Computed properties of Pd6SiC2 (P-6)

Pd6SiC2 was derived from Ti2Si (P-62m) by replacing 66.7% of the Si by C in an ordered pattern, then replacing Ti by Pd.

How was it computed?
r2SCAN: meta-GGA DFT (VASP), gave the structure
HSE06: hybrid DFT (VASP), at the r2SCAN geometry
PBEsol: plane-wave DFT (VASP), relaxed for itself
PET-MAD-S 1.6: machine-learned potential, relaxed for itself

Computing times, on virtual CPUs of a shared Intel Xeon server
Method | k-points | One run
r2SCAN (VASP) | 6×6×10 | not given
r2SCAN (GPAW) | 6×6×10 | 3.2 min on 8 CPUs
PBEsol (VASP) | 6×6×10 | not given
r2SCAN+rVV10 (VASP) | 6×6×10 | not given
MS-B86bl (VASP) | 6×6×10 | not given
HSE06 (VASP) | 6×6×10 | not given
PET-MAD-S 1.6 | n/a | under 1 s on 1 CPU
One run is the wall time to compute the 9-atom cell from scratch, at fixed geometry with those k-points, plus any analysis of its bands, orbitals and charges, which differs between methods. HSE06 (VASP) takes its exact exchange from every second k-point along each axis.

The formation energy's elemental references include diamond-cubic C. HSE06 tends to make a metal's bands too wide and its moments too large, so a GGA is often nearer to measurement. The density of states is a broadened average over interpolated bands, and can be 20% or more from the value at the Fermi level itself.

What does the calculation predict?
Method | Formation energy (eV/atom) | Volume per atom (Å³) | Density of states at E_F (states/eV per atom)
r2SCAN | 0.227 | 12.87 | 0.29
HSE06 | n/a | n/a | 0.21
PBEsol | 0.181 | 12.46 | 0.31
PET-MAD-S 1.6 | 0.249 | 12.72 | n/a

It has no band gap in r2SCAN, and the states at the Fermi level are mainly Pd d. It has none in HSE06 either.

What is known of its stability?
At 0 K, PET-MAD-S 1.6 finds almost no stiffness against one strain. In r2SCAN it is unstable against its elements.

Where are the atoms?
The crystal is hexagonal (P-6). Its primitive cell in extended XYZ format, in Å:
9
Lattice="6.7863 0 0 -3.3931 5.8771 0 0 0 2.9034" pbc="T T T"
C 0 0 0
C 0 3.918 1.452
Si 3.393 1.959 1.452
Pd -0.406 5.463 0
Pd 1.541 3.498 0
Pd -1.135 2.794 0
Pd 5.261 0.379 1.452
Pd 1.091 1.132 1.452
Pd 3.828 4.366 1.452